Trigonal Ti3W4N7 from first principles

This crystal was modelled from V3W4N7 (P3m1; itself made from WN by substitution) by replacing V by Ti.

How was it computed?
We optimised the atoms and lattice with plane-wave r2SCAN in our DFT code, keeping the symmetry. For comparison we relaxed it with the machine-learned potential PET-MAD-S 1.6.

Computing times, on virtual CPUs of a shared Intel Xeon (Granite Rapids) server
Method | k-points | One run
r2SCAN (our DFT code) | 13×13×2 | 3.5 min on 1 CPU
r2SCAN (VASP) | 13×13×2 | not given
r2SCAN+SOC (our DFT code) | 13×13×2 | 11 min on 2 CPUs
PET-MAD-S 1.6 | n/a | under 1 s on 1 CPU
One run is the wall time to compute the 14-atom cell from scratch, at fixed geometry with those k-points, plus any analysis of its bands, orbitals and charges, which differs between methods.

The density of states is a broadened average over interpolated bands, and can be 20% or more from the value at the Fermi level itself.

What does the calculation predict?
Formation energy (eV/atom): r2SCAN gives −0.930, PET-MAD-S 1.6 gives −0.983
Volume per atom (Å³): r2SCAN gives 9.96, PET-MAD-S 1.6 gives 9.92
Bulk modulus (GPa): PET-MAD-S 1.6 gives 281
Density of states within 0.4 eV of E_F (states/eV per atom): r2SCAN gives 0.40

It has no band gap in r2SCAN, and the states at the Fermi level are mainly Ti d and W d.

What is known of its stability?
At 0 K, PET-MAD-S 1.6 finds no imaginary vibration in a supercell of 56 atoms.

Where are the atoms?
The crystal is trigonal (P3m1). Its primitive cell in extended XYZ format, in Å:
14
Lattice="0 1.432 -2.4804 0 1.432 2.4804 19.6195 0 0" pbc="T T T"
N 19.609 1.432 -0.827
N 2.754 1.432 -0.827
N 5.622 1.432 -0.827
N 8.411 1.432 -0.827
N 11.299 1.432 -0.827
N 13.98 1.432 -0.827
N 16.8 1.432 -0.827
Ti 9.844 0 0
Ti 15.473 0 0
Ti 18.13 0 0
W 1.328 0 0
W 4.192 0 0
W 7.056 0 0
W 12.648 0 0